Tetragonal Ta2Ga3 from first principles

The starting structure is that of Ti2Ga3 (P4/m), with Ti replaced by Ta.

PBE: plane-wave DFT (GPAW), gave the structure
PET-MAD-S 1.6: machine-learned potential, relaxed for itself

Computing times, on virtual CPUs of a shared server
Method | k-points | One run
PBE (GPAW) | 5×5×7 | 91 s on 2 CPUs
PET-MAD-S 1.6 | n/a | under 1 s on 1 CPU
One run is the wall time to compute the 10-atom cell from scratch, at fixed geometry with those k-points, plus any analysis of its bands, orbitals and charges, which differs between methods.

The density of states is a broadened average over interpolated bands, and can be 20% or more from the value at the Fermi level itself.

The crystal is tetragonal, P4/m (No. 83), with a = 6.416 Å, c = 4.025 Å. Its sites are Ga 4j (0.179, 0.398, 0), 1d (1/2, 1/2, 1/2), 1a (0, 0, 0); Ta 4k (0.302, 0.133, 1/2).

Property | Method and value
Formation energy (eV/atom) | PBE gives −0.135, PET-MAD-S 1.6 gives −0.209
Volume per atom (Å³) | PBE gives 16.57, PET-MAD-S 1.6 gives 15.97
Bulk modulus (GPa) | PET-MAD-S 1.6 gives 136
Density of states at E_F (states/eV per atom) | PBE gives 0.49
Highest phonon at Γ (cm⁻¹) | PBE gives 235, PET-MAD-S 1.6 gives 238

It has no band gap in PBE, and the states at the Fermi level are mainly Ta d.

At 0 K, PBE finds no imaginary vibration at the zone centre.